Relaxed structures: TiBi2

Films of TiBi2 with (010) faces were cut to different thicknesses. Each has the bulk's composition, and bare surfaces. The in-plane lattice was held at the bulk's, and all atoms relaxed.

TiBi2 (Fddd), relaxed in PBEsol (our DFT code):
{"group": "Fddd", "origin": 2, "cell": {"a": 5.732, "b": 10.112, "c": 19.482}, "sites": [["Bi", "16f", 0.125, 0.2926, 0.625], ["Bi", "16g", 0.125, 0.125, 0.0463], ["Ti", "16g", 0.125, 0.125, 0.4986]]}

TiBi2 (Fddd), relaxed in r2SCAN+D3(BJ)-ATM (our DFT code):
{"group": "Fddd", "origin": 2, "cell": {"a": 5.763, "b": 10.177, "c": 19.567}, "sites": [["Bi", "16f", 0.125, 0.2925, 0.625], ["Bi", "16g", 0.125, 0.125, 0.0467], ["Ti", "16g", 0.125, 0.125, 0.4986]]}

TiBi2 (Fddd), relaxed in LDA (CP2K):
{"group": "Fddd", "origin": 2, "cell": {"a": 5.692, "b": 10.06, "c": 19.329}, "sites": [["Bi", "16f", 0.125, 0.293, 0.625], ["Bi", "16g", 0.125, 0.125, 0.0468], ["Ti", "16g", 0.125, 0.125, 0.4988]]}

The (010) surface of TiBi2 (Fddd), 5.1 Å film, relaxed in r2SCAN (our DFT code):
12
Lattice="10.2445 -0.0068 0 -1.6359 5.5603 0 0 0 17.1953" pbc="T T F"
Bi -0.818 2.78 6.817
Bi 2.731 2.227 7.052
Bi 5.878 3.326 7.052
Ti 7.565 0.726 7.478
Ti 1.043 4.828 7.478
Bi 0 0 8.366
Bi 5.122 -0.003 8.83
Ti 2.443 0.729 9.717
Ti 6.166 4.824 9.717
Bi 7.853 2.224 10.144
Bi 0.755 3.33 10.144
Bi 4.304 2.777 10.379

The (010) surface of TiBi2 (Fddd), 5.1 Å film, relaxed in PBEsol (our DFT code):
12
Lattice="10.1538 -0.0002 0 -1.6178 5.499 0 0 0 17.1953" pbc="T T F"
Bi -0.809 2.749 6.845
Bi 2.671 2.247 7.11
Bi 5.865 3.252 7.11
Ti 7.53 0.694 7.47
Ti 1.006 4.805 7.47
Bi 0 0 8.445
Bi 5.077 0 8.751
Ti 2.453 0.694 9.726
Ti 6.083 4.805 9.726
Bi 7.748 2.247 10.085
Bi 0.788 3.252 10.085
Bi 4.268 2.749 10.35

The (010) surface of TiBi2 (Fddd), 5.1 Å film, relaxed in r2SCAN+D3(BJ)-ATM (our DFT code):
12
Lattice="10.1985 -0.0027 0 -1.6263 5.5278 0 0 0 17.1953" pbc="T T F"
Bi -0.813 2.764 6.785
Bi 2.722 2.214 7.048
Bi 5.85 3.311 7.048
Ti 7.521 0.729 7.473
Ti 1.051 4.796 7.473
Bi 0 0 8.343
Bi 5.099 -0.001 8.853
Ti 2.422 0.73 9.722
Ti 6.15 4.795 9.722
Bi 7.821 2.213 10.147
Bi 0.751 3.312 10.147
Bi 4.286 2.763 10.41

The (010) surface of TiBi2 (Fddd), 5.1 Å film, relaxed in LDA (CP2K):
12
Lattice="10.0758 -0.0019 0 -1.6063 5.4599 0 0 0 17.1953" pbc="T T F"
Bi -0.803 2.73 6.83
Bi 2.661 2.221 7.093
Bi 5.808 3.237 7.093
Ti 7.461 0.7 7.484
Ti 1.008 4.758 7.484
Bi 0 0 8.422
Bi 5.038 -0.001 8.773
Ti 2.423 0.701 9.711
Ti 6.046 4.757 9.711
Bi 7.699 2.22 10.102
Bi 0.77 3.238 10.102
Bi 4.235 2.729 10.366

The (010) surface of TiBi2 (Fddd), 7.6 Å film, relaxed in r2SCAN (our DFT code):
18
Lattice="10.2445 -0.0068 0 -1.6359 5.5603 0 0 0 19.7236" pbc="T T F"
Bi -0.818 2.78 6.448
Bi 2.778 2.237 7.202
Bi 5.831 3.316 7.202
Ti 7.531 0.748 7.473
Ti 1.078 4.806 7.473
Bi 0 0 7.966
Bi 5.122 -0.003 8.821
Ti 2.35 0.691 9.862
Bi 7.946 2.338 9.862
Bi 0.663 3.216 9.862
Ti 6.258 4.862 9.862
Bi 4.304 2.777 10.903
Bi 0 0 11.758
Ti 1.873 2.104 12.251
Ti 6.736 3.45 12.251
Bi 6.698 0.37 12.522
Bi 1.911 5.184 12.522
Bi -0.818 2.78 13.275

The (010) surface of TiBi2 (Fddd), 7.6 Å film, relaxed in PBEsol (our DFT code):
18
Lattice="10.1538 -0.0002 0 -1.6178 5.499 0 0 0 19.7236" pbc="T T F"
Bi -0.809 2.749 6.517
Bi 2.73 2.24 7.247
Bi 5.806 3.259 7.247
Ti 7.461 0.723 7.481
Ti 1.075 4.776 7.481
Bi 0 0 8.026
Bi 5.077 0 8.861
Ti 2.331 0.686 9.862
Bi 7.867 2.314 9.862
Bi 0.669 3.184 9.862
Ti 6.205 4.813 9.862
Bi 4.268 2.749 10.863
Bi 0 0 11.697
Ti 1.872 2.066 12.243
Ti 6.664 3.432 12.243
Bi 6.646 0.405 12.476
Bi 1.89 5.094 12.476
Bi -0.809 2.749 13.207

The (010) surface of TiBi2 (Fddd), 7.6 Å film, relaxed in r2SCAN+D3(BJ)-ATM (our DFT code):
18
Lattice="10.1985 -0.0027 0 -1.6263 5.5278 0 0 0 19.7236" pbc="T T F"
Bi -0.813 2.764 6.453
Bi 2.767 2.227 7.201
Bi 5.805 3.298 7.201
Ti 7.489 0.745 7.471
Ti 1.083 4.78 7.471
Bi 0 0 7.983
Bi 5.099 -0.001 8.852
Ti 2.338 0.688 9.862
Bi 7.912 2.328 9.862
Bi 0.66 3.197 9.862
Ti 6.234 4.837 9.862
Bi 4.286 2.763 10.872
Bi 0 0 11.741
Ti 1.872 2.096 12.253
Ti 6.7 3.429 12.253
Bi 6.666 0.371 12.523
Bi 1.906 5.154 12.523
Bi -0.813 2.764 13.27

The (010) surface of TiBi2 (Fddd), 7.6 Å film, relaxed in LDA (CP2K):
18
Lattice="10.0758 -0.0019 0 -1.6063 5.4599 0 0 0 19.7236" pbc="T T F"
Bi -0.803 2.73 6.514
Bi 2.723 2.228 7.249
Bi 5.746 3.23 7.249
Ti 7.401 0.717 7.509
Ti 1.069 4.741 7.509
Bi 0 0 8.026
Bi 5.038 -0.001 8.879
Ti 2.309 0.679 9.862
Bi 7.817 2.3 9.862
Bi 0.652 3.158 9.862
Ti 6.161 4.779 9.862
Bi 4.235 2.729 10.844
Bi 0 0 11.697
Ti 1.859 2.053 12.215
Ti 6.61 3.405 12.215
Bi 6.58 0.397 12.474
Bi 1.89 5.062 12.474
Bi -0.803 2.73 13.21

The (010) surface of TiBi2 (Fddd), 10.1 Å film, relaxed in r2SCAN (our DFT code):
24
Lattice="10.2445 -0.0068 0 -1.6359 5.5603 0 0 0 22.2519" pbc="T T F"
Bi -0.818 2.78 6.438
Bi 2.735 2.183 7.119
Bi 5.874 3.37 7.119
Ti 7.564 0.793 7.471
Ti 1.045 4.761 7.471
Bi 0 0 8.053
Bi 5.122 -0.003 8.772
Ti 2.358 0.685 9.844
Ti 6.25 4.868 9.844
Bi 7.945 2.353 9.94
Bi 0.664 3.2 9.94
Bi 4.304 2.777 10.546
Bi 0 0 11.706
Bi 6.604 0.417 12.312
Bi 2.005 5.137 12.312
Ti 1.946 2.092 12.408
Ti 6.663 3.462 12.408
Bi -0.818 2.78 13.48
Bi 4.304 2.777 14.199
Ti 6.985 1.977 14.781
Ti 1.624 3.576 14.781
Bi 1.57 0.593 15.132
Bi 7.039 4.96 15.132
Bi 5.122 -0.003 15.814

The (010) surface of TiBi2 (Fddd), 10.1 Å film, relaxed in PBEsol (our DFT code):
24
Lattice="10.1538 -0.0002 0 -1.6178 5.499 0 0 0 22.2519" pbc="T T F"
Bi -0.809 2.749 6.531
Bi 2.703 2.189 7.191
Bi 5.833 3.31 7.191
Ti 7.492 0.773 7.487
Ti 1.044 4.726 7.487
Bi 0 0 8.114
Bi 5.077 0 8.806
Ti 2.341 0.675 9.861
Bi 7.867 2.332 9.939
Bi 0.669 3.167 9.939
Ti 6.195 4.824 9.861
Bi 4.268 2.749 10.584
Bi 0 0 11.668
Bi 6.555 0.417 12.313
Bi 1.981 5.082 12.313
Ti 1.927 2.075 12.391
Ti 6.609 3.424 12.391
Bi -0.809 2.749 13.445
Bi 4.268 2.749 14.138
Ti 6.93 1.976 14.765
Ti 1.606 3.522 14.765
Bi 1.565 0.561 15.061
Bi 6.971 4.938 15.061
Bi 5.077 0 15.721

The (010) surface of TiBi2 (Fddd), 10.1 Å film, relaxed in r2SCAN+D3(BJ)-ATM (our DFT code):
24
Lattice="10.1985 -0.0027 0 -1.6263 5.5278 0 0 0 22.2519" pbc="T T F"
Bi -0.813 2.764 6.45
Bi 2.731 2.179 7.129
Bi 5.842 3.346 7.129
Ti 7.522 0.789 7.475
Ti 1.05 4.737 7.475
Bi 0 0 8.069
Bi 5.099 -0.001 8.802
Ti 2.347 0.682 9.849
Ti 6.225 4.843 9.849
Bi 7.911 2.344 9.94
Bi 0.661 3.181 9.94
Bi 4.286 2.763 10.558
Bi 0 0 11.694
Bi 6.573 0.416 12.312
Bi 1.999 5.109 12.312
Ti 1.939 2.081 12.403
Ti 6.633 3.444 12.403
Bi -0.813 2.764 13.45
Bi 4.286 2.763 14.183
Ti 6.963 1.971 14.777
Ti 1.609 3.554 14.777
Bi 1.555 0.584 15.123
Bi 7.017 4.941 15.123
Bi 5.099 -0.001 15.802

The (010) surface of TiBi2 (Fddd), 10.1 Å film, relaxed in LDA (CP2K):
24
Lattice="10.0758 -0.0019 0 -1.6063 5.4599 0 0 0 22.2519" pbc="T T F"
Bi -0.803 2.73 6.544
Bi 2.696 2.174 7.197
Bi 5.773 3.284 7.197
Ti 7.431 0.771 7.518
Ti 1.038 4.687 7.518
Bi 0 0 8.125
Bi 5.038 -0.001 8.822
Ti 2.318 0.671 9.871
Ti 6.151 4.787 9.871
Bi 7.815 2.319 9.95
Bi 0.655 3.139 9.95
Bi 4.235 2.729 10.573
Bi 0 0 11.679
Bi 6.496 0.408 12.302
Bi 1.974 5.05 12.302
Ti 1.916 2.058 12.381
Ti 6.553 3.401 12.381
Bi -0.803 2.73 13.43
Bi 4.235 2.729 14.127
Ti 6.879 1.956 14.733
Ti 1.59 3.502 14.733
Bi 1.538 0.555 15.055
Bi 6.931 4.903 15.055
Bi 5.038 -0.001 15.708
